Magnetic moments of Gd4Zn3Si5 (P-6m2)

The starting structure is that of Sr4Zn3Si5 (P-6m2), with Sr replaced by Gd.

VASP relaxed the atoms and the lattice in PBE+U, with PBE PAW potentials (Si, Zn, Gd), a 520 eV cutoff, Gaussian smearing of 0.1 eV, U = 6 eV on Gd f and 8×8×2 k-points along the computed cell's own vectors. The spins are collinear and spin–orbit coupling is left out, so no moment has an orbital part. An atom's moment is the part within a sphere round it, so the atoms' moments needn't add up to the cell's. In a test, a search of spin orders like the one below ended with antiparallel spins for three in four known antiferromagnets, and with parallel ones for seven in eight ferromagnets.

Computing times, on virtual CPUs of a shared Intel Xeon server
Method | k-points | Work | Runs | Total CPU time
PBE+U (VASP) | 8×8×2 | 1 cell of 12 atoms, relaxed | 7 | 53 h
A total includes any relaxation, mostly from another method's geometry, and further runs for band edges, spin states, other properties or references, whose cells and meshes can differ.

The PBE+U formation energy is against the pure elements, each relaxed by the same method, and has no fitted corrections. In a test on known compounds, such values lay typically 0.05 eV per atom from measured enthalpies, and over 0.18 in one case of ten. It doesn't show whether the crystal is stable against other compounds.

The crystal is hexagonal (P-6m2). Its 12-atom cell in fractional coordinates:
a, b, c = 4.128, 4.128, 16.248 Å; α, β, γ = 90°, 90°, 120°
Si 0.6667 0.3333 0.2499
Si 0.6667 0.3333 0.7501
Si 0 0 0
Si 0 0 0.5
Si 0.6667 0.3333 0
Zn 0.6667 0.3333 0.5
Zn 0 0 0.2461
Zn 0 0 0.7539
Gd 0.3333 0.6667 0.1193
Gd 0.3333 0.6667 0.6269
Gd 0.3333 0.6667 0.3731
Gd 0.3333 0.6667 0.8807

Spin moments in μB, in the same order of atoms:
PBE+U: −0.04 −0.04 −0.03 −0.04 −0.04 0.01 0.00 0.00 6.90 6.95 6.95 6.90

Property | Method and value
Net spin moment of the 12-atom cell | PBE+U gives 28.83 μB
Formation energy | PBE+U gives −0.623 eV/atom
Volume | PBE+U gives 19.98 Å³ per atom

In PBE+U the state given has parallel spins, and no gap or one of under 0.1 eV. Its spins started with sizes of 7 μB on Gd. The crystal was first relaxed from a start with parallel spins, and two other patterns of signs were then tried at that geometry. The first state is the one given. The nearest other had antiparallel spins that cancel, and lay 2 meV per atom of Gd above it. So small a difference leaves the true order open. The relaxation kept the symmetry of the atoms and their starting spins. Any distortions of under 0.02 Å were then averaged out.